Relaxed structures: AuAgIn

In AuAgIn, every Au atom was replaced by Zn or Sn. Each began in the structure of AuAgIn, and the atoms and the lattice relaxed within its symmetry.

AuAgIn (P4/nmm), relaxed in N12 (VASP):
{"group": "P4/nmm", "origin": 2, "cell": {"a": 3.583, "c": 8.862}, "sites": [["Ag", "2c", 0.25, 0.25, 0.922], ["Au", "2c", 0.25, 0.25, 0.5863], ["In", "2c", 0.25, 0.25, 0.2535]]}

AuAgIn (P4/nmm), relaxed in r2SCAN+SOC (our DFT code):
{"group": "P4/nmm", "origin": 2, "cell": {"a": 3.633, "c": 8.717}, "sites": [["Ag", "2c", 0.25, 0.25, 0.9233], ["Au", "2c", 0.25, 0.25, 0.5886], ["In", "2c", 0.25, 0.25, 0.256]]}

ZnAgIn (P4/nmm), unstable to distortion according to a learned potential, relaxed in PBEsol (our DFT code):
{"group": "P4/nmm", "origin": 2, "cell": {"a": 3.624, "c": 8.337}, "sites": [["Ag", "2c", 0.25, 0.25, 0.9119], ["In", "2c", 0.25, 0.25, 0.2521], ["Zn", "2c", 0.25, 0.25, 0.5759]]}

ZnAgIn (P4/nmm), unstable to distortion according to a learned potential, relaxed in N12 (VASP):
{"group": "P4/nmm", "origin": 2, "cell": {"a": 3.635, "c": 8.436}, "sites": [["Ag", "2c", 0.25, 0.25, 0.9125], ["In", "2c", 0.25, 0.25, 0.2524], ["Zn", "2c", 0.25, 0.25, 0.5765]]}

ZnAgIn (P4/nmm), unstable to distortion according to a learned potential, relaxed in r2SCAN+SOC (our DFT code):
{"group": "P4/nmm", "origin": 2, "cell": {"a": 3.668, "c": 8.372}, "sites": [["Ag", "2c", 0.25, 0.25, 0.9114], ["In", "2c", 0.25, 0.25, 0.2528], ["Zn", "2c", 0.25, 0.25, 0.5761]]}

SnAgIn (P4/nmm), relaxed in PBEsol (our DFT code):
{"group": "P4/nmm", "origin": 2, "cell": {"a": 3.539, "c": 10.691}, "sites": [["Ag", "2c", 0.25, 0.25, 0.9359], ["In", "2c", 0.25, 0.25, 0.2114], ["Sn", "2c", 0.25, 0.25, 0.6035]]}

SnAgIn (P4/nmm), relaxed in N12 (VASP):
{"group": "P4/nmm", "origin": 2, "cell": {"a": 3.554, "c": 10.675}, "sites": [["Ag", "2c", 0.25, 0.25, 0.9346], ["In", "2c", 0.25, 0.25, 0.2144], ["Sn", "2c", 0.25, 0.25, 0.6007]]}

SnAgIn (P4/nmm), relaxed in r2SCAN+SOC (our DFT code):
{"group": "P4/nmm", "origin": 2, "cell": {"a": 3.567, "c": 10.877}, "sites": [["Ag", "2c", 0.25, 0.25, 0.9369], ["In", "2c", 0.25, 0.25, 0.2109], ["Sn", "2c", 0.25, 0.25, 0.6075]]}

ZnAgIn (P4/nmm), held on the lattice of AuAgIn, relaxed in r2SCAN (our DFT code):
{"group": "P4/nmm", "origin": 2, "cell": {"a": 3.636, "c": 8.749}, "sites": [["Ag", "2c", 0.25, 0.25, 0.9142], ["In", "2c", 0.25, 0.25, 0.2534], ["Zn", "2c", 0.25, 0.25, 0.572]]}

ZnAgIn (P4/nmm), held on the lattice of AuAgIn, relaxed in PBEsol (our DFT code):
{"group": "P4/nmm", "origin": 2, "cell": {"a": 3.574, "c": 8.745}, "sites": [["Ag", "2c", 0.25, 0.25, 0.9149], ["In", "2c", 0.25, 0.25, 0.2517], ["Zn", "2c", 0.25, 0.25, 0.5712]]}

ZnAgIn (P4/nmm), held on the lattice of AuAgIn, relaxed in N12 (VASP):
{"group": "P4/nmm", "origin": 2, "cell": {"a": 3.584, "c": 8.859}, "sites": [["Ag", "2c", 0.25, 0.25, 0.9163], ["In", "2c", 0.25, 0.25, 0.2529], ["Zn", "2c", 0.25, 0.25, 0.5716]]}

ZnAgIn (P4/nmm), held on the lattice of AuAgIn, relaxed in r2SCAN+SOC (our DFT code):
{"group": "P4/nmm", "origin": 2, "cell": {"a": 3.633, "c": 8.719}, "sites": [["Ag", "2c", 0.25, 0.25, 0.9139], ["In", "2c", 0.25, 0.25, 0.2535], ["Zn", "2c", 0.25, 0.25, 0.5724]]}
